Relaxed structures: HfZr

The outermost plane of Hf on both faces of a (11-20) film of HfZr was replaced by Mg, Al or Ga. The film has 10 atoms in its cell. They relaxed, at the in-plane lattice that an earlier step gave it.

A (11-20) film of HfZr, about 8 Å thick, relaxed in PBEsol (VASP):
10
Lattice="5.0537 0 0 0 5.4942 0 0 0 19.3442" pbc="T T F"
Zr 0 2.877 6.629
Hf 2.527 0.804 6.66
Hf 2.527 3.688 8.128
Zr 0 5.455 8.107
Hf 2.527 0.898 9.672
Zr 0 2.756 9.672
Hf 2.527 3.688 11.216
Zr 0 5.455 11.237
Hf 2.527 0.804 12.684
Zr 0 2.877 12.715

A (11-20) film of HfZr, about 8 Å thick, with Mg for the outermost Hf, relaxed in PBEsol (VASP):
10
Lattice="5.0537 0 0 0 5.4942 0 0 0 19.0845" pbc="T T F"
Mg 2.527 0.762 6.339
Zr 0 2.938 6.493
Zr 0 0.008 7.994
Hf 2.527 3.595 8.022
Hf 2.527 0.919 9.542
Zr 0 2.789 9.542
Zr 0 0.008 11.09
Hf 2.527 3.595 11.063
Zr 0 2.938 12.591
Mg 2.527 0.762 12.746

A (11-20) film of HfZr, about 8 Å thick, with Al for the outermost Hf, relaxed in PBEsol (VASP):
10
Lattice="5.0537 0 0 0 5.4942 0 0 0 19.0845" pbc="T T F"
Zr 0 2.697 6.489
Al 2.527 0.898 6.629
Zr 0 0.009 7.905
Hf 2.527 3.656 7.967
Hf 2.527 0.942 9.542
Zr 0 2.852 9.542
Hf 2.527 3.656 11.117
Zr 0 0.009 11.18
Al 2.527 0.898 12.455
Zr 0 2.697 12.595

A (11-20) film of HfZr, about 8 Å thick, with Ga for the outermost Hf, relaxed in PBEsol (VASP):
10
Lattice="5.0537 0 0 0 5.4942 0 0 0 19.0845" pbc="T T F"
Zr 0 2.568 6.546
Ga 2.527 0.965 6.696
Zr 0 5.464 7.909
Hf 2.527 3.713 7.955
Hf 2.527 1.014 9.542
Zr 0 2.87 9.542
Hf 2.527 3.713 11.13
Zr 0 5.464 11.175
Ga 2.527 0.965 12.389
Zr 0 2.568 12.539
